Computed properties of Mg2Cd2Hg2TeS5 (C2)

Mg2Cd2Hg2TeS5 was modelled from MgCdHgS3 (Imm2; itself made from CdS by substitution) by replacing 16.7% of the S by Te in an ordered pattern.

How was it computed?
Our DFT code relaxed the cell in PBEsol, with our DFT code's soft PAW datasets, plane waves to 420 eV, Gaussian smearing of 0.02 eV. That geometry also served for the hybrid HSE06 (our DFT code). A copy was also relaxed with r2SCAN (our DFT code).

Computing times, on virtual CPUs of a shared AMD EPYC server
Method | k-points | One run
PBEsol (our DFT code) | 5×5×5 | 1.8 min on 1 CPU
r2SCAN (our DFT code) | 5×5×5 | 1.9 min on 1 CPU
rMGGAC (VASP) | 5×5×5 | not given
HSEsol (VASP) | 3×3×3 | not given
HSE06 (our DFT code) | 3×3×3 | 76 s on 2 CPUs
One run is the wall time to compute the 12-atom cell from scratch, at fixed geometry with those k-points, plus any analysis of its bands, orbitals and charges, which differs between methods.

Spin-orbit coupling is left out of the properties listed below, though the crystal holds Hg and Te. The formation energy's elemental references include the S8 molecule.

Where are the atoms?
The crystal is monoclinic (C2). Its primitive cell in POSCAR format:
Mg2Cd2Hg2TeS5
1.0
-4.2053 4.1858 0
-4.2067 -4.1873 0
2.1034 2.0936 8.7325
Mg Te S Cd Hg
2 1 5 2 2
Direct
0.4754 0.1357 0.3168
0.0246 0.6811 0.3168
0.75 0.493 0.486
0.25 0.9962 0.4924
0.75 0.8353 0.1706
0.25 0.3332 0.1664
0.75 0.1693 0.8386
0.25 0.6743 0.8487
0.9911 0.0062 0.0053
0.5089 0.4991 0.0053
0.0145 0.3329 0.6766
0.4855 0.8437 0.6766

What does the calculation predict?
Property | Method and value
Band gap (eV) | PBEsol gives 0.70, HSE06 gives 1.66, r2SCAN gives 1.12
Formation energy (eV/atom) | PBEsol gives −0.678, r2SCAN gives −0.829
Volume per atom (Å³) | PBEsol gives 25.63, r2SCAN gives 26.18
Bulk modulus (GPa) | PBEsol gives 55, r2SCAN gives 54

In PBEsol the gap is direct in this ordered cell; the valence edge is mainly S p and Te p.

What is known of its stability?
At 0 K, PBEsol finds a vibration that is very soft or unstable. Its PBEsol energy of mixing from MgCdHgS3 and MgCdHgTe3 in the Imm2 structure is +22 meV/atom.